Crystal record: V3Fe2Co3 (Pm)

This crystal was built from Mn3Fe5 (Pmm2) by replacing 60% of the Fe by Co in an ordered pattern, then replacing Mn by V.

We optimised the atoms and lattice with plane-wave PBEsol, keeping the symmetry. For comparison we relaxed it with the machine-learned potential SevenNet-l3i5.

Computing times, on virtual CPUs of a shared AMD EPYC server
Method | k-points | One run
PBEsol | 8×6×4 | 2 min on 4 CPUs
SevenNet-l3i5 | n/a | under 1 s on 1 CPU
One run is the wall time to compute the 16-atom cell from scratch, at fixed geometry with those k-points, plus any analysis of its bands, orbitals and charges, which differs between methods.

Bulk V3Fe2Co3 was computed with one antiparallel order, which can lower its symmetry. At its relaxed geometry under PBEsol, the parallel order ends within 15 meV per magnetic atom, so the true order is left open.

Property | Method and value
Formation energy (eV/atom) | SevenNet-l3i5 gives −0.098
Volume per atom (Å³) | SevenNet-l3i5 gives 11.47

r2SCAN in a DFT program has no result, as its electronic state failed the program's own checks. The hybrid HSE06 in a DFT program has no result, as its electronic state failed the program's own checks.

The crystal is monoclinic (Pm). Its 16-atom cell in POSCAR format:
V3Fe2Co3
1.0
0 -4.0119 0
-4.9336 0 0.2258
0.4179 0 -8.9959
V Fe Co
6 4 6
Direct
0 0.929 0.0031
0.5 0.0493 0.8524
0 0.6973 0.7248
0 0.429 0.0031
0.5 0.5493 0.8524
0 0.1973 0.7248
0 0.0221 0.481
0.5 0.0145 0.334
0 0.5221 0.481
0.5 0.5145 0.334
0 0.7385 0.2552
0.5 0.8184 0.5848
0.5 0.7308 0.1047
0 0.2385 0.2552
0.5 0.3184 0.5848
0.5 0.2308 0.1047